Orthorhombic V2AlO5 from first principles

The starting structure is that of MgV2O5 (Cmcm), with Mg replaced by Al.

VASP relaxed the atoms and the lattice in PBE+U, with PBE PAW potentials (O, Al, V_pv), a 520 eV cutoff, Gaussian smearing of 0.05 eV, U = 3.25 eV on V d and 7×7×2 k-points along the computed cell's own vectors. r2SCAN was run once at that geometry, with no U, from the same starting spins. The spins are collinear and spin–orbit coupling is left out, so no moment has an orbital part. An atom's moment is the part within a sphere round it, so the atoms' moments needn't add up to the cell's. In a test, such moments on V to Ni lay typically 0.2 to 0.4 μB from measured ordered moments. In a test, a search of spin orders like the one below ended with antiparallel spins for three in four known antiferromagnets, and with parallel ones for seven in eight ferromagnets.

Computing times, on virtual CPUs of a shared Intel Xeon server
Method | k-points | Work | Runs | Total CPU time
PBE+U (VASP) | 7×7×2 | 1 cell of 16 atoms, relaxed | 6 | 77 min
r2SCAN (VASP) | 7×7×2 | 1 cell of 16 atoms, fixed geometry | 1 | 30 min
A total includes any relaxation, mostly from another method's geometry, and further runs for band edges, spin states, other properties or references, whose cells and meshes can differ.

A machine-learned potential finds that the relaxed structure, once disturbed, distorts and gains about 9 meV per atom or more. The atoms moved far, or the cell changed much in shape, as it relaxed. So its bonds may not be those of the starting structure. The PBE+U formation energy is against the pure elements, each relaxed by the same method but with no U on V. It includes the fitted corrections of Wang et al. (2021) that the Materials Project uses: −0.687 eV for each O and −1.700 eV for each V. In a test on known compounds, such values lay typically 0.05 eV per atom from measured enthalpies, and over 0.18 in one case of ten. It doesn't show whether the crystal is stable against other compounds.

The crystal is orthorhombic (Cmcm). Its 16-atom cell in fractional coordinates:
a, b, c = 5.223, 5.223, 9.595 Å; α, β, γ = 90°, 90°, 137.57°
O 0.2602 0.7398 0.75
O 0.7398 0.2602 0.25
O 0.6975 0.3025 0.5821
O 0.3025 0.6975 0.4179
O 0.3025 0.6975 0.0821
O 0.6975 0.3025 0.9179
O 0.046 0.954 0.1189
O 0.954 0.046 0.8811
O 0.046 0.954 0.3811
O 0.954 0.046 0.6189
Al 0.1861 0.8139 0.25
Al 0.8139 0.1861 0.75
V 0.8632 0.1368 0.0725
V 0.1368 0.8632 0.9275
V 0.1368 0.8632 0.5725
V 0.8632 0.1368 0.4275

Spin moments in μB, in the same order of atoms:
PBE+U: −0.05 −0.05 −0.03 −0.03 −0.03 −0.03 −0.06 −0.06 −0.06 −0.06 0.01 0.01 1.53 1.53 1.53 1.53
r2SCAN: −0.03 −0.03 −0.02 −0.02 −0.02 −0.02 −0.06 −0.06 −0.06 −0.06 0.02 0.02 1.49 1.49 1.49 1.49

Net spin moment of the 16-atom cell: PBE+U gives 6.00 μB, r2SCAN gives 6.00 μB
Formation energy: PBE+U gives −2.757 eV/atom
Volume: PBE+U gives 11.04 Å³ per atom

In PBE+U the state given has parallel spins, and a gap at the computed k-points. Its spins started with sizes of 3 μB on V. The crystal was first relaxed from a start with parallel spins, and two other patterns of signs were then tried at that geometry. The first state is the one given. The nearest other had antiparallel spins that cancel, and lay 120 meV per atom of V above it. An order that wasn't tried may lie lower. The relaxation kept the symmetry of the atoms and their starting spins. Any distortions of under 0.02 Å were then averaged out.